Computed properties of MgAu2SnTe4 (I-4)

MgAu2SnTe4 was modelled from MgAg2SnTe4 (I-4) by replacing Ag by Au.

How was it computed?
r2SCAN: meta-GGA DFT (our DFT code), gave the structure
PBEsol: plane-wave DFT (our DFT code), relaxed for itself

Computing times, on virtual CPUs of a shared AMD EPYC server
Method | k-points | One run
r2SCAN (our DFT code) | 5×5×5 | 91 s on 1 CPU
PBEsol (our DFT code) | 5×5×5 | 59 s on 1 CPU
LAK (VASP) | 5×5×5 | not given
TASK (VASP) | 5×5×5 | not given
HISS (our DFT code) | 3×3×3 | 42 s on 2 CPUs
HSE06 (our DFT code) | 3×3×3 | 61 s on 2 CPUs
One run is the wall time to compute the 8-atom cell from scratch, at fixed geometry with those k-points, plus any analysis of its bands, orbitals and charges, which differs between methods. Semilocal runs correct the energies, forces and stresses of HSE06 (our DFT code) for a coarse k-mesh, and a single run's time leaves them out.

For the thermal conductivity, force constants were fitted to randomly displaced supercells, with k-meshes of their own, for the phonons' Boltzmann equation with three-phonon, four-phonon and isotope scattering. The crystal is perfect, ordered and at its 0 K volume, and conduction and scattering by electrons are left out. With PBEsol, half of about 90 measured crystals came within a fifth and nine in ten within a factor of 1.7, not counting the softest and most anharmonic, for which no value is given. Heat that tunnels between modes is added, by Wigner's formula. Where a gap was too narrow for Born charges, long-range dipole forces are left out, which in tests changed a value by up to about 10%.

Where are the atoms?
The crystal is tetragonal (I-4). Its primitive cell in POSCAR format:
MgAu2SnTe4
1.0
-3.2037 3.2037 6.4116
3.2037 -3.2037 6.4116
3.2037 3.2037 -6.4116
Mg Au Sn Te
1 2 1 4
Direct
0.5 0.5 0
0 0 0
0.25 0.75 0.5
0.75 0.25 0.5
0.6262 0.1169 0.9913
0.8831 0.8744 0.5092
0.1256 0.6348 0.0087
0.3652 0.3738 0.4908

What is known of its stability?
At 0 K, r2SCAN finds no imaginary vibration at the zone centre, though the machine-learned potential PET-MAD-S 1.6 finds a vibration that is very soft or unstable.

What does the calculation predict?
Property | r2SCAN | PBEsol
Formation energy (eV/atom) | −0.311 | −0.212
Volume per atom (Å³) | 32.90 | 32.25
Mean lattice thermal conductivity at 300 K (W/(m K)) | n/a | 0.36

It has no band gap in r2SCAN. The hybrid HISS in our DFT code disagrees on the band gap, giving 0.51 eV.